Relaxed structures: MgZnO2

One point defect at a time was put into MgZnO2: O vacancy (next to 1 Mg and 3 Zn); Mg vacancy; O interstitial. The perfect cell has 28 atoms. Its lattice was held, and the atoms relaxed.

A neutral O vacancy (next to 1 Mg and 3 Zn) in MgZnO2 (R3m), 28-atom cell, relaxed in PBEsol:
{"group": "R3", "cell": {"a": 8.551, "c": 15.694}, "sites": [["Mg", "3a", 0, 0, 0.7817], ["Mg", "9b", 0.0457, 0.2383, 0.451], ["Mg", "9b", 0.1433, 0.7156, 0.785], ["O", "3a", 0, 0, 0.4125], ["O", "9b", 0.0483, 0.2364, 0.0776], ["O", "9b", 0.0515, 0.2444, 0.578], ["O", "9b", 0.144, 0.7151, 0.4122], ["O", "9b", 0.1442, 0.7213, 0.9116], ["Zn", "3a", 0, 0, 0.2868], ["Zn", "9b", 0.0418, 0.2115, 0.9515], ["Zn", "9b", 0.1436, 0.7174, 0.2859]]}

A neutral Mg vacancy in MgZnO2 (R3m), 28-atom cell, spin-polarized, relaxed in PBEsol:
{"group": "R3", "cell": {"a": 8.551, "c": 15.694}, "sites": [["Mg", "9b", 0.0454, 0.2387, 0.4511], ["Mg", "9b", 0.1437, 0.7163, 0.7843], ["O", "3a", 0, 0, 0.4121], ["O", "3a", 0, 0, 0.9229], ["O", "9b", 0.0463, 0.2379, 0.5769], ["O", "9b", 0.0476, 0.2371, 0.0786], ["O", "9b", 0.1236, 0.7203, 0.4057], ["O", "9b", 0.1444, 0.715, 0.9106], ["Zn", "3a", 0, 0, 0.2882], ["Zn", "9b", 0.0474, 0.2385, 0.9534], ["Zn", "9b", 0.1433, 0.7124, 0.287]]}

A neutral O interstitial in MgZnO2 (R3m), 28-atom cell, relaxed in PBEsol:
29
Lattice="-3.2319 -3.7319 -5.2315 1.6159 -4.6648 5.2315 -4.8478 0.933 5.2315" pbc="T T T"
Zn -3.233 -3.742 -4.821
O -3.281 -5.563 -1.933
O -1.648 -2.853 -1.904
O -4.868 -2.799 -1.927
Zn -3.19 -5.603 0.025
Zn -4.863 -2.871 0.02
Zn -1.639 -2.792 0.054
O -3.234 -3.739 0.721
O -1.598 -6.47 0.826
O -6.445 -3.785 0.781
O -1.662 -0.947 0.765
Mg -4.864 -1.206 2.585
Mg -4.813 -6.481 2.66
Mg -3.175 -3.76 2.693
Mg -0.021 -3.699 2.665
Mg -1.671 -0.928 2.733
Mg -1.613 -6.516 2.78
Mg -6.464 -3.794 2.758
O -1.576 -4.657 3.348
O -4.793 -4.622 3.314
O -3.234 -1.914 3.333
Zn -4.837 -4.665 5.283
Zn -1.633 -4.638 5.308
Zn -3.239 -1.91 5.293
O -3.233 -5.671 5.863
O -4.887 -2.777 5.913
O -1.572 -2.764 5.911
O -3.221 -3.957 7.822
O -3.218 -3.101 9.052
